Relaxed structures: SrSnZr2O6

In SrSnZr2O6, every Sr atom was replaced by Ca or Ba. Each began in the structure of SrSnZr2O6, and the atoms and the lattice relaxed within its symmetry.

BaSnZr2O6 (P4/mmm), held on the lattice of SrSnZr2O6, relaxed in PBEsol (VASP):
{"group": "P4/mmm", "cell": {"a": 4.131, "c": 8.268}, "sites": [["Ba", "1a", 0, 0, 0], ["O", "1c", 0.5, 0.5, 0], ["O", "1d", 0.5, 0.5, 0.5], ["O", "4i", 0, 0.5, 0.2523], ["Sn", "1b", 0, 0, 0.5], ["Zr", "2h", 0.5, 0.5, 0.2532]]}
